Tetragonal MgCdZn2O4 from first principles

MgCdZn2O4 was derived from MgZnO2 (P4/mmm; itself made from MgO by substitution) by making a 1 + 1 superlattice of Mg and Cd (001) planes.

Method
The geometry is from LDA (VASP, 520 eV cutoff) under symmetry constraints. Single-point runs followed with G0W0@PBE (VASP). Values from the machine-learned potential SevenNet-l3i5 follow a separate relaxation.

Computing times, on virtual CPUs of a shared server
Method | k-points | One run
LDA (VASP) | 8×8×3 | not given
r2SCAN (Quantum ESPRESSO) | 8×8×3 | 3.5 min on 4 CPUs
HSE06@PBE (GPAW) | 4×4×2 | not given
G0W0@PBE (VASP) | 4×4×1 | not given
SevenNet-l3i5 | n/a | under 1 s on 1 CPU
One run is the wall time to compute the 8-atom cell from scratch, at fixed geometry with those k-points, plus any analysis of its bands, orbitals and charges, which differs between methods.

A machine-learned potential finds that this structure, once disturbed, distorts and gains at least 16 meV per atom. The G0W0@PBE gap is rough, as its k-mesh is coarse.

Structure
{"space_group": "P4/mmm (No. 123)", "abc_angstrom": [3.082, 3.082, 8.665], "angles": [90, 90, 90], "sites": [["O", "1a", 0, 0, 0], ["O", "1b", 0, 0, 0.5], ["O", "2h", 0.5, 0.5, 0.2668], ["Cd", "1c", 0.5, 0.5, 0], ["Mg", "1d", 0.5, 0.5, 0.5], ["Zn", "2g", 0, 0, 0.261]]}

Properties
Property | LDA | G0W0@PBE | SevenNet-l3i5
Band gap (eV) | 0.18 | 1.36 | n/a
Formation energy (eV/atom) | −1.836 | n/a | −1.514
Volume per atom (Å³) | 10.29 | n/a | 11.10
Bulk modulus (GPa) | 182 | n/a | 151
Shear modulus (GPa) | 72 | n/a | 57

Stability
At 0 K, LDA finds no imaginary vibration at the zone centre, though SevenNet-l3i5 finds it unstable, with imaginary vibration in a supercell of 32 atoms (down to 191i cm⁻¹).